Relaxed structures: W2S3Se

Biaxial strain was applied to W2S3Se in the (0001) plane. Positive strain is tensile. The atoms and the rest of the lattice relaxed, so that the only stress is the imposed one.

W2S3Se (P3m1), -2.4% biaxial strain in the (0001) plane, relaxed in PBE+D3(BJ) (VASP):
{"group": "P3m1", "cell": {"a": 3.108, "c": 12.394}, "sites": [["S", "1b", "1/3", "2/3", 0.385], ["S", "1c", "2/3", "1/3", 0.6191], ["S", "1c", "2/3", "1/3", 0.8759], ["Se", "1b", "1/3", "2/3", 0.1151], ["W", "1b", "1/3", "2/3", 0.7475], ["W", "1c", "2/3", "1/3", 0.2574]]}

W2S3Se (P3m1), -1.2% biaxial strain in the (0001) plane, relaxed in PBE+D3(BJ) (VASP):
{"group": "P3m1", "cell": {"a": 3.146, "c": 12.342}, "sites": [["S", "1b", "1/3", "2/3", 0.3843], ["S", "1c", "2/3", "1/3", 0.6197], ["S", "1c", "2/3", "1/3", 0.8753], ["Se", "1b", "1/3", "2/3", 0.1157], ["W", "1b", "1/3", "2/3", 0.7476], ["W", "1c", "2/3", "1/3", 0.2574]]}

W2S3Se (P3m1), +1.2% biaxial strain in the (0001) plane, relaxed in PBE+D3(BJ) (VASP):
{"group": "P3m1", "cell": {"a": 3.223, "c": 12.243}, "sites": [["S", "1b", "1/3", "2/3", 0.383], ["S", "1c", "2/3", "1/3", 0.6208], ["S", "1c", "2/3", "1/3", 0.8742], ["Se", "1b", "1/3", "2/3", 0.117], ["W", "1b", "1/3", "2/3", 0.7476], ["W", "1c", "2/3", "1/3", 0.2574]]}

W2S3Se (P3m1), +2.4% biaxial strain in the (0001) plane, relaxed in PBE+D3(BJ) (VASP):
{"group": "P3m1", "cell": {"a": 3.261, "c": 12.196}, "sites": [["S", "1b", "1/3", "2/3", 0.3823], ["S", "1c", "2/3", "1/3", 0.6214], ["S", "1c", "2/3", "1/3", 0.8737], ["Se", "1b", "1/3", "2/3", 0.1176], ["W", "1b", "1/3", "2/3", 0.7476], ["W", "1c", "2/3", "1/3", 0.2574]]}

W2S3Se (P3m1), +2.4% biaxial strain in the (0001) plane, other dimensions held, relaxed in PBE+D3(BJ) (VASP):
{"group": "P3m1", "cell": {"a": 3.261, "c": 12.295}, "sites": [["S", "1b", "1/3", "2/3", 0.3814], ["S", "1c", "2/3", "1/3", 0.6223], ["S", "1c", "2/3", "1/3", 0.8728], ["Se", "1b", "1/3", "2/3", 0.1186], ["W", "1b", "1/3", "2/3", 0.7476], ["W", "1c", "2/3", "1/3", 0.2573]]}
